Relaxed structures: Pb3C2Ge

Films of Pb3C2Ge with (11-20) faces were cut to different thicknesses. Each has the bulk's composition, and bare surfaces. Indices refer to the conventional cell of the ordered crystal (P3m1). The in-plane lattice was held at the bulk's, and all atoms relaxed.

The (11-20) surface of Pb3C2Ge (P3m1), 4.0 Å film, relaxed in PBE (VASP):
12
Lattice="10.3318 0 0 0 6.8973 0 0 0 14.9928" pbc="T T F"
Ge 6.926 1.097 5.818
C 3.523 5.546 6.601
C 0.267 3.304 6.774
Pb 5.737 5.741 6.934
Pb 9.513 1.342 6.994
Pb 2.448 3.662 7.205
Pb 2.448 0.213 7.788
Pb 9.513 4.791 7.998
Pb 5.737 2.292 8.059
C 0.267 6.753 8.218
C 3.523 2.097 8.391
Ge 6.926 4.546 9.175

The (11-20) surface of Pb3C2Ge (P3m1), 8.0 Å film, relaxed in PBE (VASP):
24
Lattice="10.3318 0 0 0 6.8973 0 0 0 18.9783" pbc="T T F"
Ge 6.683 2.075 6.153
Pb 5.589 6.186 6.482
Pb 9.619 1.463 6.65
Pb 2.923 3.372 6.65
C 0.664 3.195 7.185
C 3.628 5.506 7.296
Ge 7.086 3.981 7.716
Pb 2.302 0 8.52
C 10.294 0.07 8.451
Pb 9.79 4.637 8.461
C 3.136 2.147 8.697
Pb 5.443 1.855 9.089
Pb 5.443 5.304 9.89
C 3.136 5.595 10.281
Pb 9.79 1.188 10.517
Pb 2.302 3.449 10.458
C 10.294 3.518 10.527
Ge 7.086 0.532 11.262
C 3.628 2.057 11.682
C 0.664 6.644 11.794
Pb 9.619 4.912 12.328
Pb 2.923 6.821 12.328
Pb 5.589 2.738 12.497
Ge 6.683 5.524 12.826
